NiAlGe (P4/nmm)

The starting structure is a calculated one from the Alexandria database (agm002197322).

The geometry is from r2SCAN (our DFT code, 500 eV cutoff) under symmetry constraints. Values from PBEsol (our DFT code) follow a separate relaxation.

Computing times, on virtual CPUs of a shared AMD EPYC server
Method | k-points | One run
r2SCAN (our DFT code) | 10×10×7 | 64 s on 1 CPU
PBEsol (our DFT code) | 10×10×7 | 38 s on 1 CPU
r2SCAN+rVV10 (VASP) | 10×10×7 | not given
HSE06 (our DFT code) | 8×8×6 | 75 s on 4 CPUs
PBEsol+DMFT (w2dynamics) | 12×12×8 | not given
One run is the wall time to compute the 6-atom cell from scratch, at fixed geometry with those k-points, plus any analysis of its bands, orbitals and charges, which differs between methods. DMFT's k-points and times are for primitive cells, which can have fewer atoms, and one run covers its bands and all the iterations of its loop.

The properties listed below are for a state with no moment on Ni. The plasma energy is the unscreened one, from the bands' slopes on the Fermi surface, which was sampled on a fine grid of its own, and not on the k-mesh. It is not the plasmon's energy, which is shifted by transitions between bands. Among metals that have been measured, Drude fits to optical data mostly come within 10% of such values for simple and noble metals. They are up to about 40% lower for transition metals and their compounds, and lower still for strongly correlated ones. The mean over directions is a root mean square. The resistivity is only the part that phonons cause in a perfect, ordered crystal, by the Boltzmann equation with harmonic phonons and no thermal expansion. In tests, half of 74 compounds measured 1.1 to 2 times r2SCAN's value, or 1.2 to 2.1 times PBEsol's, in part from their defects. A quarter measured more, carbides often several times as much, and a few about a third less than was computed. The mean over directions is the inverse of the mean conductivity, and is near a polycrystal's value.

{"space_group": "P4/nmm (No. 129, origin choice 1)", "abc_angstrom": [3.948, 3.948, 5.495], "angles": [90, 90, 90], "sites": [["Al", "2c", 0.5, 0, 0.2738], ["Ni", "2a", 0, 0, 0], ["Ge", "2c", 0, 0.5, 0.2688]]}

Formation energy (eV/atom): r2SCAN gives −0.339, PBEsol gives −0.393
Volume per atom (Å³): r2SCAN gives 14.28, PBEsol gives 14.18
Resistivity from phonons at 300 K (mean over directions), in μΩ cm: r2SCAN gives 15.5, PBEsol gives 14.7
Drude plasma energy (mean over directions), in eV: r2SCAN gives 5.30, PBEsol gives 5.23

It has no band gap in r2SCAN. It has none in HSE06 either. Dynamical mean-field theory (PBEsol+DMFT in w2dynamics; U = 8.5 eV and J = 0.93 eV on Ni d) describes the paramagnet at 600 K. Such results depend on U and J. The paramagnet is a Fermi liquid. It has a mass enhancement of 1.1 and no large unscreened d moment.

At 0 K, r2SCAN finds no imaginary vibration in a supercell of 108 atoms.